Orthorhombic SnMoS2Te2 from first principles

This crystal was derived from WMoS2Te2 (Pmn21; itself made from WTe2 by substitution) by replacing W by Sn.

Structure relaxed by rev-vdW-DF2 in the program VASP.

Computing times, on virtual CPUs of a shared server
Method | k-points | One run
rev-vdW-DF2 (VASP) | 10×6×3 | 2.8 min on 12 CPUs
One run is the wall time to compute the 12-atom cell from scratch, at fixed geometry with those k-points, plus any analysis of its bands, orbitals and charges, which differs between methods.

The cell's proportions changed by 26% as it relaxed. A machine-learned potential finds that this structure, once disturbed, distorts and gains at least 43 meV per atom. The density of states is a broadened average over interpolated bands, and can be 20% or more from the value at the Fermi level itself. The formation energy's elemental references include the S8 molecule.

The crystal is orthorhombic (Pmn21). Its primitive cell in extended XYZ format, in Å:
12
Lattice="3.5177 0 0 0 6.9638 0 0 0 12.7209" pbc="T T T"
S 1.759 5.825 5.145
S 0 1.139 11.506
S 0 4.161 1.423
S 1.759 2.803 7.784
Mo 1.759 0.833 6.402
Mo 0 6.131 0.041
Te 1.759 4.959 10.978
Te 0 2.005 4.618
Te 0 6.729 8.262
Te 1.759 0.234 1.901
Sn 1.759 2.637 0.168
Sn 0 4.327 6.528

Method | Formation energy (eV/atom) | Volume per atom (Å³) | Density of states within 0.4 eV of E_F (states/eV per atom)
rev-vdW-DF2 | −0.303 | 25.97 | 0.45

It has no band gap in rev-vdW-DF2.